ScZr5Zn4 (P4/mmm)

The starting structure is a calculated one from the Alexandria database (agm006042950).

Method
Our DFT code relaxed the cell in r2SCAN, with our DFT code's soft PAW datasets, plane waves to 500 eV, Gaussian smearing of 0.1 eV. That geometry also served for the hybrid HSE06 (our DFT code). A copy was also relaxed with PBEsol (our DFT code) and the machine-learned potential PET-MAD-S 1.6.

Computing times, on virtual CPUs of a shared AMD EPYC server
Method | k-points | One run
r2SCAN (our DFT code) | 9×9×2 | 42 s on 1 CPU
r2SCAN (VASP) | 9×9×2 | not given
PBEsol (our DFT code) | 9×9×2 | 31 s on 1 CPU
r2SCAN (our DFT code, second run) | 9×9×2 | 31 s on 1 CPU
HSE06 (our DFT code) | 9×9×2 | 36 s on 6 CPUs
HISS (our DFT code) | 9×9×2 | 38 s on 6 CPUs
PET-MAD-S 1.6 | n/a | under 1 s on 1 CPU
One run is the wall time to compute the 10-atom cell from scratch, at fixed geometry with those k-points, plus any analysis of its bands, orbitals and charges, which differs between methods.

HSE06 tends to make a metal's bands too wide and its moments too large, so a GGA is often nearer to measurement. The density of states is a broadened average over interpolated bands, and can be 20% or more from the value at the Fermi level itself.

Structure
Tetragonal, P4/mmm (No. 123), with a = 3.304 Å, c = 17.852 Å
Sc 1a (0, 0, 0)
Zn 2g (0, 0, 0.2173), 2g (0, 0, 0.4062)
Zr 1d (1/2, 1/2, 1/2), 2h (1/2, 1/2, 0.1220), 2h (1/2, 1/2, 0.3121)

Properties
Property | Method and value
Formation energy (eV/atom) | r2SCAN gives −0.233, PBEsol gives −0.215, PET-MAD-S 1.6 gives −0.248
Volume per atom (Å³) | r2SCAN gives 19.49, PBEsol gives 18.85, PET-MAD-S 1.6 gives 19.53
Bulk modulus (GPa) | PBEsol gives 103, PET-MAD-S 1.6 gives 93
Density of states at E_F (states/eV per atom) | r2SCAN gives 0.65, HSE06 gives 0.47, PBEsol gives 0.76
Shear modulus (GPa) | PBEsol gives 38, PET-MAD-S 1.6 gives 27
Debye temperature from elasticity (K) | PBEsol gives 298, PET-MAD-S 1.6 gives 252
Highest phonon at Γ (cm⁻¹) | PBEsol gives 204, PET-MAD-S 1.6 gives 190

It has no band gap in r2SCAN, and the states at the Fermi level are mainly Zr d. It has none in HSE06 or HISS either.

Stability
At 0 K, PBEsol finds no imaginary vibration at the zone centre.